Monoclinic W3Se3S2Te from first principles

This crystal was built from W3S5Te (Cm; itself made from WS2 by substitution) by replacing 60% of the S by Se in an ordered pattern.

How was it computed?
VASP relaxed the cell in HSE06+D3, with PBE PAW potentials (S, Se, Te_GW, W_sv), a 450 eV cutoff, Gaussian smearing of 0.02 eV, 25% exact exchange screened at 0.2 1/Å, and energies, forces and stresses corrected to twice the k-points along each axis by r2SCAN's change. A copy was also relaxed with r2SCAN+D3(BJ) (VASP).

Computing times, on virtual CPUs of a shared Intel Xeon server
Method | k-points | One run
HSE06+D3 (VASP) | 3×3×3 | not given
r2SCAN+D3(BJ) (VASP) | 5×5×4 | not given
GLLB-SC (GPAW) | 5×5×4 | 2.1 min on 2 CPUs
LC-ωPBE (VASP) | 3×3×2 | not given
One run is the wall time to compute the 9-atom cell from scratch, at fixed geometry with those k-points, plus any analysis of its bands, orbitals and charges, which differs between methods. Semilocal runs correct the energies, forces and stresses of HSE06+D3 (VASP) for a coarse k-mesh, and a single run's time leaves them out.

Spin-orbit coupling is left out of the properties listed below, though the crystal holds Te and W. The formation energy's elemental references include the S8 molecule. HSE06+D3 (VASP): In tests on layered crystals, this functional mostly had a layer's own lattice within 1%, but put the layers 2 to 3% too far apart. The HSE06+D3 k-mesh is coarse, which can put its gap about 0.05 eV off.

What does the calculation predict?
Band gap (eV): HSE06+D3 gives 1.32, r2SCAN+D3(BJ) gives 0.88
Formation energy (eV/atom): r2SCAN+D3(BJ) gives −0.628
Volume per atom (Å³): HSE06+D3 gives 20.25, r2SCAN+D3(BJ) gives 20.49

In HSE06+D3 the gap is indirect. LC-ωPBE typically makes a semiconductor's gap 4.5 eV too wide. The hybrid LC-ωPBE in the program VASP disagrees on the band gap, giving 5.24 eV. The tight-binding model GFN1-xTB disagrees on the volume per atom, giving 18.02 Å³.

What is known of its stability?
At 0 K, the machine-learned potential PET-OMat-S+D3(BJ) finds no imaginary vibration in a supercell of 72 atoms. Its HSE06+D3 energy of mixing from W3S5Te and W3Se5Te in the Cm structure is +6 meV/atom.

Where are the atoms?
The crystal is monoclinic (Cm). Its primitive cell in POSCAR format:
W3Se3S2Te
1.0
2.8237 -4.8922 -0.0198
2.8237 4.8922 -0.0198
-1.9264 0 6.6115
Se S Te W
3 2 1 3
Direct
0.7566 0.7566 0.2547
0.9132 0.2471 0.7516
0.2471 0.9132 0.7516
0.0824 0.4161 0.2376
0.4161 0.0824 0.2376
0.5699 0.5699 0.7243
0.0117 0.0117 0.0076
0.3275 0.6694 0.0083
0.6694 0.3275 0.0083